Relaxed structures: NbMo3Se8

A uniaxial stress strained NbMo3Se8 along [001]. Positive strain is tensile. Indices refer to the conventional cell of the ordered crystal (Pmm2). On the hexagonal axes of the simpler crystal in which Nb and Mo aren't told apart, [001] is of the type <10-10>. The atoms and the rest of the lattice relaxed, so that the only stress is the imposed one.

NbMo3Se8 (Pmm2), -3% uniaxial strain along [001], relaxed in r2SCAN+D3(BJ) (VASP):
{"group": "Pmm2", "cell": {"a": 3.372, "b": 12.93, "c": 5.62}, "sites": [["Mo", "1b", 0, 0.5, 0.8338], ["Mo", "1c", 0.5, 0, 0.6584], ["Mo", "1d", 0.5, 0.5, 0.334], ["Nb", "1a", 0, 0, 0.1751], ["Se", "2g", 0, 0.1276, 0.827], ["Se", "2g", 0, 0.3722, 0.1699], ["Se", "2h", 0.5, 0.1326, 0.3327], ["Se", "2h", 0.5, 0.3721, 0.6698]]}

NbMo3Se8 (Pmm2), -3% uniaxial strain along [001], relaxed in PBE+D3(BJ) (GPAW):
{"group": "Pmm2", "cell": {"a": 3.34, "b": 12.615, "c": 5.571}, "sites": [["Mo", "1b", 0, 0.5, 0.8336], ["Mo", "1c", 0.5, 0, 0.6608], ["Mo", "1d", 0.5, 0.5, 0.3338], ["Nb", "1a", 0, 0, 0.1728], ["Se", "2g", 0, 0.1326, 0.8269], ["Se", "2g", 0, 0.3676, 0.1699], ["Se", "2h", 0.5, 0.1368, 0.3328], ["Se", "2h", 0.5, 0.3675, 0.6699]]}

NbMo3Se8 (Pmm2), -1.5% uniaxial strain along [001], relaxed in r2SCAN+D3(BJ) (VASP):
{"group": "Pmm2", "cell": {"a": 3.358, "b": 12.895, "c": 5.707}, "sites": [["Mo", "1b", 0, 0.5, 0.8337], ["Mo", "1c", 0.5, 0, 0.6594], ["Mo", "1d", 0.5, 0.5, 0.3338], ["Nb", "1a", 0, 0, 0.1742], ["Se", "2g", 0, 0.1276, 0.8283], ["Se", "2g", 0, 0.3723, 0.1683], ["Se", "2h", 0.5, 0.1322, 0.3345], ["Se", "2h", 0.5, 0.3722, 0.6683]]}

NbMo3Se8 (Pmm2), -1.5% uniaxial strain along [001], relaxed in PBE+D3(BJ) (GPAW):
{"group": "Pmm2", "cell": {"a": 3.326, "b": 12.58, "c": 5.657}, "sites": [["Mo", "1b", 0, 0.5, 0.8334], ["Mo", "1c", 0.5, 0, 0.663], ["Mo", "1d", 0.5, 0.5, 0.3335], ["Nb", "1a", 0, 0, 0.171], ["Se", "2g", 0, 0.1328, 0.8284], ["Se", "2g", 0, 0.3677, 0.1681], ["Se", "2h", 0.5, 0.1362, 0.335], ["Se", "2h", 0.5, 0.3677, 0.668]]}

NbMo3Se8 (Pmm2), +1.5% uniaxial strain along [001], relaxed in r2SCAN+D3(BJ) (VASP):
{"group": "Pmm2", "cell": {"a": 3.333, "b": 12.821, "c": 5.881}, "sites": [["Mo", "1b", 0, 0.5, 0.8323], ["Mo", "1c", 0.5, 0, 0.6633], ["Mo", "1d", 0.5, 0.5, 0.3323], ["Nb", "1a", 0, 0, 0.1728], ["Se", "2g", 0, 0.1277, 0.8316], ["Se", "2g", 0, 0.3725, 0.1646], ["Se", "2h", 0.5, 0.1313, 0.3389], ["Se", "2h", 0.5, 0.3725, 0.6646]]}

NbMo3Se8 (Pmm2), +1.5% uniaxial strain along [001], relaxed in PBE+D3(BJ) (GPAW):
{"group": "Pmm2", "cell": {"a": 3.304, "b": 12.514, "c": 5.83}, "sites": [["Mo", "1b", 0, 0.5, 0.833], ["Mo", "1c", 0.5, 0, 0.6643], ["Mo", "1d", 0.5, 0.5, 0.333], ["Nb", "1a", 0, 0, 0.17], ["Se", "2g", 0, 0.1325, 0.8312], ["Se", "2g", 0, 0.3681, 0.1651], ["Se", "2h", 0.5, 0.1355, 0.3385], ["Se", "2h", 0.5, 0.3681, 0.6651]]}

NbMo3Se8 (Pmm2), +3% uniaxial strain along [001], relaxed in r2SCAN+D3(BJ) (VASP):
{"group": "Pmm2", "cell": {"a": 3.323, "b": 12.789, "c": 5.968}, "sites": [["Mo", "1b", 0, 0.5, 0.8318], ["Mo", "1c", 0.5, 0, 0.664], ["Mo", "1d", 0.5, 0.5, 0.3318], ["Nb", "1a", 0, 0, 0.1726], ["Se", "2g", 0, 0.1275, 0.8329], ["Se", "2g", 0, 0.3727, 0.1632], ["Se", "2h", 0.5, 0.131, 0.3407], ["Se", "2h", 0.5, 0.3727, 0.6632]]}

NbMo3Se8 (Pmm2), +3% uniaxial strain along [001], relaxed in PBE+D3(BJ) (GPAW):
{"group": "Pmm2", "cell": {"a": 3.294, "b": 12.481, "c": 5.916}, "sites": [["Mo", "1b", 0, 0.5, 0.8325], ["Mo", "1c", 0.5, 0, 0.6646], ["Mo", "1d", 0.5, 0.5, 0.3325], ["Nb", "1a", 0, 0, 0.1704], ["Se", "2g", 0, 0.1323, 0.8326], ["Se", "2g", 0, 0.3683, 0.1636], ["Se", "2h", 0.5, 0.1353, 0.3403], ["Se", "2h", 0.5, 0.3683, 0.6635]]}

NbMo3Se8 (Pmm2), +3% uniaxial strain along [001], other dimensions held, relaxed in r2SCAN+D3(BJ) (VASP):
{"group": "Pmm2", "cell": {"a": 3.345, "b": 12.854, "c": 5.968}, "sites": [["Mo", "1b", 0, 0.5, 0.8312], ["Mo", "1c", 0.5, 0, 0.6646], ["Mo", "1d", 0.5, 0.5, 0.3313], ["Nb", "1a", 0, 0, 0.1734], ["Se", "2g", 0, 0.1266, 0.833], ["Se", "2g", 0, 0.3735, 0.163], ["Se", "2h", 0.5, 0.1301, 0.3408], ["Se", "2h", 0.5, 0.3735, 0.663]]}

NbMo3Se8 (Pmm2), +3% uniaxial strain along [001], other dimensions held, relaxed in PBE+D3(BJ) (GPAW):
{"group": "Pmm2", "cell": {"a": 3.314, "b": 12.546, "c": 5.916}, "sites": [["Mo", "1b", 0, 0.5, 0.8329], ["Mo", "1c", 0.5, 0, 0.6642], ["Mo", "1d", 0.5, 0.5, 0.3329], ["Nb", "1a", 0, 0, 0.1703], ["Se", "2g", 0, 0.1314, 0.8318], ["Se", "2g", 0, 0.3691, 0.1643], ["Se", "2h", 0.5, 0.1344, 0.3395], ["Se", "2h", 0.5, 0.3691, 0.6643]]}
